Relaxed structures: WPb2

Films of WPb2 with (0001) faces were cut to different thicknesses. Each has the bulk's composition, and bare surfaces. The in-plane lattice was held at the bulk's, and all atoms relaxed.

WPb2 (P6222), relaxed in PBE (Quantum ESPRESSO):
{"group": "P6_222", "cell": {"a": 5.572, "c": 7.632}, "sites": [["Pb", "6j", 0.1721, 0.3441, 0.5], ["W", "3d", 0, 0.5, "1/6"]]}

The (0001) surface of WPb2 (P6222), 5.1 Å film, relaxed in PBE (Quantum ESPRESSO):
6
Lattice="5.572 0 0 -2.786 4.8255 0 0 0 15.5435" pbc="T T F"
Pb -0.146 1.524 6.062
Pb 2.932 3.301 6.062
W 2.786 0 7.37
W 1.393 2.413 8.174
Pb 4.325 0.889 9.482
Pb -1.539 3.937 9.482

The (0001) surface of WPb2 (P6222), 7.6 Å film, relaxed in PBE (Quantum ESPRESSO):
9
Lattice="5.572 0 0 -2.786 4.8255 0 0 0 18.087" pbc="T T F"
Pb 0.068 1.676 6.236
Pb 2.719 3.15 6.236
W 2.786 0 6.847
Pb 4.223 0.779 9.044
W 1.393 2.413 9.044
Pb -1.437 4.047 9.044
W -1.393 2.413 11.24
Pb 1.417 0.896 11.851
Pb 1.369 3.929 11.851

The (0001) surface of WPb2 (P6222), 10.2 Å film, relaxed in PBE (Quantum ESPRESSO):
12
Lattice="5.572 0 0 -2.786 4.8255 0 0 0 20.6305" pbc="T T F"
Pb 0.067 1.654 6.204
Pb 2.719 3.172 6.204
W 2.786 0 6.965
W 1.393 2.413 8.946
Pb 4.248 0.905 9.084
Pb -1.462 3.921 9.084
Pb 1.324 0.905 11.547
Pb 1.462 3.921 11.547
W -1.393 2.413 11.684
W 2.786 0 13.666
Pb -0.067 1.654 14.426
Pb 2.853 3.172 14.426

The (0001) surface of WPb2 (P6222), 12.7 Å film, relaxed in PBE (Quantum ESPRESSO):
15
Lattice="5.572 0 0 -2.786 4.8255 0 0 0 23.1741" pbc="T T F"
Pb 0.071 1.656 6.195
Pb 2.715 3.169 6.195
W 2.786 0 6.973
W 1.393 2.413 8.974
Pb 4.292 0.899 9.054
Pb -1.506 3.926 9.054
Pb 1.481 0.855 11.587
W -1.393 2.413 11.587
Pb 1.305 3.97 11.587
Pb -0.139 1.558 14.12
Pb 2.925 3.267 14.12
W 2.786 0 14.2
W 1.393 2.413 16.202
Pb 4.102 0.766 16.979
Pb -1.316 4.059 16.979
